Relaxed structures: Al

Biaxial strain was applied to pure Al in the (001) plane. Positive strain is tensile. The atoms and the rest of the lattice relaxed, so that the only stress is the imposed one.

Al (Fm-3m), -1.5% biaxial strain in the (001) plane, relaxed in PBEsol (our DFT code) (doubtful: the k-mesh, or the interpolation on it, may be too coarse):
{"group": "I4/mmm", "cell": {"a": 2.796, "c": 4.075}, "sites": [["Al", "2a", 0, 0, 0]]}

Al (Fm-3m), -1.5% biaxial strain in the (001) plane, relaxed in PBE+D4 (VASP) (doubtful: the k-mesh, or the interpolation on it, may be too coarse):
{"group": "I4/mmm", "cell": {"a": 2.776, "c": 4.039}, "sites": [["Al", "2a", 0, 0, 0]]}

Al (Fm-3m), -1.5% biaxial strain in the (001) plane, relaxed in r2SCAN (our DFT code) (doubtful: the k-mesh, or the interpolation on it, may be too coarse):
{"group": "I4/mmm", "cell": {"a": 2.782, "c": 4.031}, "sites": [["Al", "2a", 0, 0, 0]]}

Al (Fm-3m), -0.75% biaxial strain in the (001) plane, relaxed in PBEsol (our DFT code) (doubtful: the k-mesh, or the interpolation on it, may be too coarse):
{"group": "I4/mmm", "cell": {"a": 2.818, "c": 4.024}, "sites": [["Al", "2a", 0, 0, 0]]}

Al (Fm-3m), -0.75% biaxial strain in the (001) plane, relaxed in PBE+D4 (VASP) (doubtful: the k-mesh, or the interpolation on it, may be too coarse):
{"group": "I4/mmm", "cell": {"a": 2.797, "c": 3.993}, "sites": [["Al", "2a", 0, 0, 0]]}

Al (Fm-3m), -0.75% biaxial strain in the (001) plane, relaxed in r2SCAN (our DFT code) (doubtful: the k-mesh, or the interpolation on it, may be too coarse):
{"group": "I4/mmm", "cell": {"a": 2.803, "c": 4.008}, "sites": [["Al", "2a", 0, 0, 0]]}

Al (Fm-3m), +0.75% biaxial strain in the (001) plane, relaxed in PBEsol (our DFT code) (doubtful: the k-mesh, or the interpolation on it, may be too coarse):
{"group": "I4/mmm", "cell": {"a": 2.86, "c": 4.006}, "sites": [["Al", "2a", 0, 0, 0]]}

Al (Fm-3m), +0.75% biaxial strain in the (001) plane, relaxed in PBE+D4 (VASP) (doubtful: the k-mesh, or the interpolation on it, may be too coarse):
{"group": "I4/mmm", "cell": {"a": 2.839, "c": 3.977}, "sites": [["Al", "2a", 0, 0, 0]]}

Al (Fm-3m), +0.75% biaxial strain in the (001) plane, relaxed in r2SCAN (our DFT code) (doubtful: the k-mesh, or the interpolation on it, may be too coarse):
{"group": "I4/mmm", "cell": {"a": 2.845, "c": 3.98}, "sites": [["Al", "2a", 0, 0, 0]]}

Al (Fm-3m), +1.5% biaxial strain in the (001) plane, relaxed in PBEsol (our DFT code) (doubtful: the k-mesh, or the interpolation on it, may be too coarse):
{"group": "I4/mmm", "cell": {"a": 2.881, "c": 3.979}, "sites": [["Al", "2a", 0, 0, 0]]}

Al (Fm-3m), +1.5% biaxial strain in the (001) plane, relaxed in PBE+D4 (VASP) (doubtful: the k-mesh, or the interpolation on it, may be too coarse):
{"group": "I4/mmm", "cell": {"a": 2.86, "c": 3.954}, "sites": [["Al", "2a", 0, 0, 0]]}

Al (Fm-3m), +1.5% biaxial strain in the (001) plane, relaxed in r2SCAN (our DFT code) (doubtful: the k-mesh, or the interpolation on it, may be too coarse):
{"group": "I4/mmm", "cell": {"a": 2.866, "c": 3.964}, "sites": [["Al", "2a", 0, 0, 0]]}

Al (Fm-3m), +1.5% biaxial strain in the (001) plane, other dimensions held, relaxed in PBEsol (our DFT code):
{"group": "I4/mmm", "cell": {"a": 2.881, "c": 4.015}, "sites": [["Al", "2a", 0, 0, 0]]}

Al (Fm-3m), +1.5% biaxial strain in the (001) plane, other dimensions held, relaxed in PBE+D4 (VASP):
{"group": "I4/mmm", "cell": {"a": 2.86, "c": 3.985}, "sites": [["Al", "2a", 0, 0, 0]]}

Al (Fm-3m), +1.5% biaxial strain in the (001) plane, other dimensions held, relaxed in r2SCAN (our DFT code):
{"group": "I4/mmm", "cell": {"a": 2.866, "c": 3.994}, "sites": [["Al", "2a", 0, 0, 0]]}
